Relaxed structures: C

In pure C, one C atom in 32 was replaced by B or P. All runs used one cell of 32 atoms, in which the atoms and the lattice relaxed.

C (I4/mmm), relaxed in r2SCAN+rVV10 (VASP):
{"group": "I4/mmm", "cell": {"a": 4.365, "c": 2.502}, "sites": [["C", "8h", 0.1804, 0.1804, 0]]}

B substituting for C in C (I4/mmm), 1 in 32, relaxed in LDA (GPAW):
{"group": "Imm2", "cell": {"a": 6.168, "b": 9.983, "c": 6.078}, "sites": [["B", "2a", 0, 0, 0.1816], ["C", "2a", 0, 0, 0.8229], ["C", "2b", 0, 0.5, 0.18], ["C", "2b", 0, 0.5, 0.8185], ["C", "4c", 0.1815, 0.5, 0.9999], ["C", "4c", 0.1881, 0, 0.9953], ["C", "4d", 0, 0.125, 0.6823], ["C", "4d", 0, 0.129, 0.3235], ["C", "4d", 0, 0.2504, 0.182], ["C", "4d", 0, 0.2504, 0.8199], ["C", "4d", 0, 0.3749, 0.3166], ["C", "4d", 0, 0.3751, 0.6794], ["C", "8e", 0.1802, 0.3751, 0.4975], ["C", "8e", 0.1812, 0.2497, 0.0007], ["C", "8e", 0.1816, 0.1258, 0.5017]]}

P substituting for C in C (I4/mmm), 1 in 32, relaxed in LDA (GPAW):
{"group": "Imm2", "cell": {"a": 6.19, "b": 10.052, "c": 6.212}, "sites": [["C", "2a", 0, 0, 0.1819], ["C", "2b", 0, 0.5, 0.1809], ["C", "2b", 0, 0.5, 0.8227], ["C", "4c", 0.1794, 0.5, 0.9997], ["C", "4c", 0.1936, 0, 0.018], ["C", "4d", 0, 0.126, 0.3172], ["C", "4d", 0, 0.138, 0.6614], ["C", "4d", 0, 0.2509, 0.1777], ["C", "4d", 0, 0.2517, 0.8208], ["C", "4d", 0, 0.3747, 0.6835], ["C", "4d", 0, 0.375, 0.3234], ["C", "8e", 0.1747, 0.3736, 0.5064], ["C", "8e", 0.1782, 0.2492, 0.9986], ["C", "8e", 0.1806, 0.1275, 0.4926], ["P", "2a", 0, 0, 0.821]]}

P substituting for C in C (I4/mmm), 1 in 32, relaxed in r2SCAN+rVV10 (VASP):
{"group": "Imm2", "cell": {"a": 6.25, "b": 10.141, "c": 6.266}, "sites": [["C", "2a", 0, 0, 0.1817], ["C", "2b", 0, 0.5, 0.1808], ["C", "2b", 0, 0.5, 0.8225], ["C", "4c", 0.1792, 0.5, 0.9995], ["C", "4c", 0.1928, 0, 0.0165], ["C", "4d", 0, 0.126, 0.3174], ["C", "4d", 0, 0.1371, 0.6626], ["C", "4d", 0, 0.2508, 0.1776], ["C", "4d", 0, 0.2517, 0.8208], ["C", "4d", 0, 0.3747, 0.683], ["C", "4d", 0, 0.375, 0.3234], ["C", "8e", 0.1747, 0.3737, 0.5062], ["C", "8e", 0.1782, 0.2493, 0.9987], ["C", "8e", 0.1803, 0.1275, 0.4929], ["P", "2a", 0, 0, 0.8219]]}
